Crystal record: CoZnSnO4 (Imma)

The starting structure is that of Zn2PtO4 (Imma), with the Zn on one of its sites replaced by Co, and Pt replaced by Sn.

Method
VASP relaxed the atoms and the lattice in PBE+U, with PBE PAW potentials (O, Co, Zn, Sn_d), a 520 eV cutoff, Gaussian smearing of 0.05 eV, U = 3.32 eV on Co d and 5×5×5 k-points along the computed cell's own vectors. r2SCAN was run once at that geometry, with no U, from the same starting spins. The spins are collinear and spin–orbit coupling is left out, so no moment has an orbital part. An atom's moment is the part within a sphere round it, so the atoms' moments needn't add up to the cell's. In a test, such moments on V to Ni lay typically 0.2 to 0.4 μB from measured ordered moments. In a test, a search of spin orders like the one below ended with antiparallel spins for three in four known antiferromagnets, and with parallel ones for seven in eight ferromagnets.

Computing times, on virtual CPUs of a shared server
Method | k-points | Work | Runs | Total CPU time
PBE+U (VASP) | 5×5×5 | 1 cell of 14 atoms, relaxed | 7 | 4.9 h
r2SCAN (VASP) | 5×5×5 | 1 cell of 14 atoms, fixed geometry | 1 | 31 min
A total includes any relaxation, mostly from another method's geometry, and further runs for band edges, spin states, other properties or references, whose cells and meshes can differ.

The PBE+U formation energy is against the pure elements, each relaxed by the same method but with no U on Co. It includes the fitted corrections of Wang et al. (2021) that the Materials Project uses: −0.687 eV for each O and −1.638 eV for each Co. In a test on known compounds, such values lay typically 0.05 eV per atom from measured enthalpies, and over 0.18 in one case of ten. It doesn't show whether the crystal is stable against other compounds.

Structure
The crystal is orthorhombic (Imma). Its 14-atom cell in POSCAR format:
CoZnSnO4
1.0
-3.0295 3.1571 4.3934
3.0295 -3.1571 4.3934
3.0295 3.1571 -4.3934
O Co Zn Sn
8 2 2 2
Direct
0.7834 0.265 0.5184
0.2466 0.265 0.9816
0.2474 0.2633 0.5159
0.2474 0.7315 0.9841
0.7526 0.2685 0.0159
0.7534 0.735 0.0184
0.7526 0.7367 0.4841
0.2166 0.735 0.4816
0 0 0.5
0 0.5 0
0.6089 0.8589 0.75
0.3911 0.1411 0.25
0 0.5 0.5
0.5 0.5 0

Spin moments in μB, in the same order of atoms:
PBE+U: 0.00 0.00 0.03 −0.03 −0.03 0.00 0.03 0.00 2.71 −2.71 0.00 0.00 0.00 0.00
r2SCAN: 0.00 0.00 0.04 −0.04 −0.04 0.00 0.04 0.00 2.67 −2.67 0.00 0.00 0.00 0.00

Results
Net spin moment of the 14-atom cell: PBE+U gives 0.00 μB, r2SCAN gives 0.00 μB
Formation energy: PBE+U gives −1.798 eV/atom
Volume: PBE+U gives 12.01 Å³ per atom

In PBE+U the state given has antiparallel spins that cancel, and a gap at the computed k-points. Its spins started with sizes of 4 μB on Co. The crystal was first relaxed from a start with parallel spins, and two other patterns of signs were then tried at that geometry. The lower lay 5 meV per atom of Co below the first state, so it was relaxed in its turn and is the one given. The first had parallel spins, with a net moment of 6.00 μB for this cell. So small a difference leaves the true order open. The relaxation kept the symmetry of the atoms and their starting spins. Any distortions of under 0.02 Å were then averaged out.